Relaxed structures: MoSnO4

Biaxial strain was applied to MoSnO4 in the (001) plane. Positive strain is tensile. Indices refer to the conventional cell of the ordered crystal (P213). The atoms and the rest of the lattice relaxed, so that the only stress is the imposed one.

MoSnO4 (P213), relaxed in r2SCAN+SOC:
{"group": "P2_13", "cell": {"a": 7.33}, "sites": [["Mo", "4a", 0.1645, 0.8355, 0.3355], ["O", "4a", 0.198, 0.302, 0.698], ["O", "12b", 0.0482, 0.3648, 0.2766], ["Sn", "4a", 0.1629, 0.6629, 0.8371]]}

MoSnO4 (P213), -1.5% biaxial strain in the (001) plane, relaxed in r2SCAN:
{"group": "P2_12_12_1", "cell": {"a": 7.219, "b": 7.219, "c": 7.37}, "sites": [["Mo", "4a", 0.1631, 0.8338, 0.3371], ["O", "4a", 0.0506, 0.3667, 0.2769], ["O", "4a", 0.1307, 0.7208, 0.5488], ["O", "4a", 0.1968, 0.307, 0.7011], ["O", "4a", 0.2199, 0.9524, 0.8655], ["Sn", "4a", 0.155, 0.6587, 0.8367]]}

MoSnO4 (P213), -1.5% biaxial strain in the (001) plane, relaxed in PBEsol:
{"group": "P2_12_12_1", "cell": {"a": 7.165, "b": 7.165, "c": 7.324}, "sites": [["Mo", "4a", 0.1645, 0.832, 0.3349], ["O", "4a", 0.0498, 0.3669, 0.2803], ["O", "4a", 0.1305, 0.7183, 0.5472], ["O", "4a", 0.1932, 0.3109, 0.6973], ["O", "4a", 0.2166, 0.9537, 0.8642], ["Sn", "4a", 0.1505, 0.6547, 0.8391]]}

MoSnO4 (P213), -1.5% biaxial strain in the (001) plane, relaxed in r2SCAN+SOC:
{"group": "P2_12_12_1", "cell": {"a": 7.22, "b": 7.22, "c": 7.37}, "sites": [["Mo", "4a", 0.163, 0.8339, 0.3372], ["O", "4a", 0.0506, 0.3667, 0.2768], ["O", "4a", 0.1308, 0.7209, 0.5489], ["O", "4a", 0.197, 0.3069, 0.7012], ["O", "4a", 0.22, 0.9523, 0.8654], ["Sn", "4a", 0.1552, 0.6589, 0.8365]]}

MoSnO4 (P213), +1.5% biaxial strain in the (001) plane, relaxed in r2SCAN:
{"group": "P2_12_12_1", "cell": {"a": 7.293, "b": 7.439, "c": 7.439}, "sites": [["Mo", "4a", 0.1662, 0.8342, 0.3372], ["O", "4a", 0.0472, 0.36, 0.2743], ["O", "4a", 0.1358, 0.7269, 0.5488], ["O", "4a", 0.1944, 0.3013, 0.7034], ["O", "4a", 0.2235, 0.9543, 0.8629], ["Sn", "4a", 0.1618, 0.6702, 0.8335]]}

MoSnO4 (P213), +1.5% biaxial strain in the (001) plane, relaxed in PBEsol:
{"group": "P2_12_12_1", "cell": {"a": 7.227, "b": 7.383, "c": 7.383}, "sites": [["Mo", "4a", 0.1682, 0.8314, 0.3348], ["O", "4a", 0.0458, 0.3589, 0.2787], ["O", "4a", 0.1354, 0.7231, 0.5471], ["O", "4a", 0.1896, 0.3059, 0.6993], ["O", "4a", 0.2198, 0.9566, 0.862], ["Sn", "4a", 0.1569, 0.6675, 0.8368]]}

MoSnO4 (P213), +1.5% biaxial strain in the (001) plane, relaxed in r2SCAN+SOC:
{"group": "P2_12_12_1", "cell": {"a": 7.294, "b": 7.44, "c": 7.44}, "sites": [["Mo", "4a", 0.1661, 0.8342, 0.3373], ["O", "4a", 0.0473, 0.3599, 0.2741], ["O", "4a", 0.1359, 0.727, 0.5489], ["O", "4a", 0.1945, 0.3011, 0.7035], ["O", "4a", 0.2236, 0.9542, 0.8629], ["Sn", "4a", 0.162, 0.6704, 0.8334]]}

MoSnO4 (P213), +3% biaxial strain in the (001) plane, relaxed in r2SCAN:
{"group": "P2_12_12_1", "cell": {"a": 7.262, "b": 7.548, "c": 7.548}, "sites": [["Mo", "4a", 0.168, 0.8328, 0.3389], ["O", "4a", 0.0461, 0.3546, 0.2719], ["O", "4a", 0.1371, 0.7306, 0.5493], ["O", "4a", 0.1904, 0.3007, 0.7089], ["O", "4a", 0.2235, 0.9569, 0.8606], ["Sn", "4a", 0.161, 0.6777, 0.8299]]}

MoSnO4 (P213), +3% biaxial strain in the (001) plane, relaxed in PBEsol:
{"group": "P2_12_12_1", "cell": {"a": 7.193, "b": 7.492, "c": 7.492}, "sites": [["Mo", "4a", 0.17, 0.8295, 0.3361], ["O", "4a", 0.0445, 0.3528, 0.277], ["O", "4a", 0.1362, 0.7265, 0.5474], ["O", "4a", 0.1851, 0.3057, 0.7048], ["O", "4a", 0.2198, 0.9597, 0.8592], ["Sn", "4a", 0.1553, 0.6759, 0.8327]]}

MoSnO4 (P213), +3% biaxial strain in the (001) plane, relaxed in r2SCAN+SOC:
{"group": "P2_12_12_1", "cell": {"a": 7.263, "b": 7.55, "c": 7.55}, "sites": [["Mo", "4a", 0.1679, 0.8329, 0.339], ["O", "4a", 0.0462, 0.3546, 0.2718], ["O", "4a", 0.1369, 0.7309, 0.5495], ["O", "4a", 0.1906, 0.3006, 0.7093], ["O", "4a", 0.2237, 0.9568, 0.8605], ["Sn", "4a", 0.1612, 0.6779, 0.8296]]}

MoSnO4 (P213), +3% biaxial strain in the (001) plane, other dimensions held, relaxed in r2SCAN:
{"group": "P2_12_12_1", "cell": {"a": 7.329, "b": 7.548, "c": 7.548}, "sites": [["Mo", "4a", 0.1675, 0.8332, 0.3379], ["O", "4a", 0.0458, 0.3548, 0.2713], ["O", "4a", 0.1386, 0.731, 0.5486], ["O", "4a", 0.1928, 0.3002, 0.7076], ["O", "4a", 0.2254, 0.9563, 0.8596], ["Sn", "4a", 0.1646, 0.6771, 0.8286]]}

MoSnO4 (P213), +3% biaxial strain in the (001) plane, other dimensions held, relaxed in PBEsol:
{"group": "P2_12_12_1", "cell": {"a": 7.274, "b": 7.492, "c": 7.492}, "sites": [["Mo", "4a", 0.17, 0.8299, 0.3347], ["O", "4a", 0.0437, 0.3529, 0.2763], ["O", "4a", 0.139, 0.7265, 0.5461], ["O", "4a", 0.1874, 0.305, 0.7028], ["O", "4a", 0.2216, 0.959, 0.8581], ["Sn", "4a", 0.1601, 0.6751, 0.8311]]}

MoSnO4 (P213), +3% biaxial strain in the (001) plane, other dimensions held, relaxed in r2SCAN+SOC:
{"group": "P2_12_12_1", "cell": {"a": 7.33, "b": 7.55, "c": 7.55}, "sites": [["Mo", "4a", 0.1674, 0.8333, 0.338], ["O", "4a", 0.0459, 0.3547, 0.2711], ["O", "4a", 0.1386, 0.7311, 0.5487], ["O", "4a", 0.193, 0.3001, 0.7079], ["O", "4a", 0.2255, 0.9562, 0.8596], ["Sn", "4a", 0.1648, 0.6773, 0.8285]]}
